Computed properties of Fe2Co2PdNi (Cm)

Fe2Co2PdNi was derived from Fe2Pt2PdNi (Cm; itself made from FePt by substitution) by replacing Pt by Co.

How was it computed?
Quantum ESPRESSO relaxed the cell in LDA, with GBRV 1.5 ultrasoft LDA pseudopotentials, cutoffs of 45 Ry for the orbitals and 360 Ry for the density, and Gaussian smearing of 0.1 eV. A copy was also relaxed with the machine-learned potential PET-OMat-S.

Computing times, on virtual CPUs of a shared server
Method | k-points | One run
LDA (Quantum ESPRESSO) | 11×11×7 | 12 min on 16 CPUs
PET-OMat-S | n/a | under 1 s on 1 CPU
One run is the wall time to compute the 6-atom cell from scratch, at fixed geometry with those k-points, plus any analysis of its bands, orbitals and charges, which differs between methods.

The density of states is a broadened average over interpolated bands, and can be 20% or more from the value at the Fermi level itself. The spins were started parallel, and another order may lie lower.

What does the calculation predict?
Property | LDA | PET-OMat-S
Formation energy (eV/atom) | 0.046 | 0.009
Spin moment per atom (μB) | 1.56 | n/a
Volume per atom (Å³) | 11.10 | 12.01
Bulk modulus (GPa) | n/a | 176
Density of states at E_F (states/eV per atom) | 0.93 | n/a

It has no band gap in LDA, and the states at the Fermi level are mainly Co d and Fe d. In VASP, LDA gives a density of states at E_F of 1.09 states/eV per atom.

What is known of its stability?
At 0 K, PET-OMat-S finds no imaginary vibration in a supercell of 48 atoms. In LDA it is unstable against its elements.

Where are the atoms?
The crystal is monoclinic (Cm). Its primitive cell in extended XYZ format, in Å:
6
Lattice="-3.9522 -1.7547 0.0346 -3.9522 1.7547 0.0346 1.4767 0 -4.8159" pbc="T T T"
Fe 1.428 0 -4.784
Fe -1.614 0 -3.151
Ni -4.774 0 -1.613
Pd -2.409 0 -0.778
Co -4.004 0 -3.908
Co 0.733 0 -2.483